Computed properties of NaLi3Nb4O12 (R3)

This crystal was built from LiNbO3 (R3c) by replacing 25% of the Li by Na in an ordered pattern.

We optimised the atoms and lattice with plane-wave PBEsol in VASP, keeping the symmetry. For comparison we relaxed it with the machine-learned potential SevenNet-l3i5.

Computing times, on virtual CPUs of a shared server
Method | k-points | One run
PBEsol (VASP) | 5×5×5 | 3.1 min on 4 CPUs
SevenNet-l3i5 | n/a | 1.4 s on 1 CPU
One run is the wall time to compute the 20-atom cell from scratch, at fixed geometry with those k-points, plus any analysis of its bands, orbitals and charges, which differs between methods.

data_NaLi3Nb4O12
_symmetry_space_group_name_H-M 'R3'
_symmetry_Int_Tables_number 146
_cell_length_a 5.238
_cell_length_b 5.238
_cell_length_c 27.62
_cell_angle_alpha 90
_cell_angle_beta 90
_cell_angle_gamma 120
loop_
_atom_site_label
_atom_site_fract_x
_atom_site_fract_y
_atom_site_fract_z
Na1 0 0 0.3671
Li1 0 0 0.8607
Li2 0 0 0.1072
Li3 0 0 0.6099
O1 0.3259 0.2814 0.2997
O2 0.6186 0.0063 0.1348
O3 0.0533 0.342 0.2177
O4 0.3215 0.079 0.0512
Nb1 0 0 0.5011
Nb2 0 0 0.9984
Nb3 0 0 0.2498
Nb4 0 0 0.7518

Na has 6 O at 2.24 to 2.46 Å; Li has 6 O at 2.10 to 2.29 Å; Nb has 6 O at 1.87 to 2.11 Å.

Property | PBEsol | SevenNet-l3i5
Band gap (eV) | 3.27 | n/a
Formation energy (eV/atom) | −2.648 | −2.452
Volume per atom (Å³) | 10.94 | 11.55
Bulk modulus (GPa) | n/a | 94

In PBEsol the gap is nearly direct in this ordered cell; the valence edge is mainly O p; the conduction edge is mainly Nb d.

At 0 K, SevenNet-l3i5 finds no imaginary vibration in a supercell of 80 atoms. Its PBEsol energy of mixing from LiNbO3 and NaNbO3 in the R3c structure is +14 meV/atom.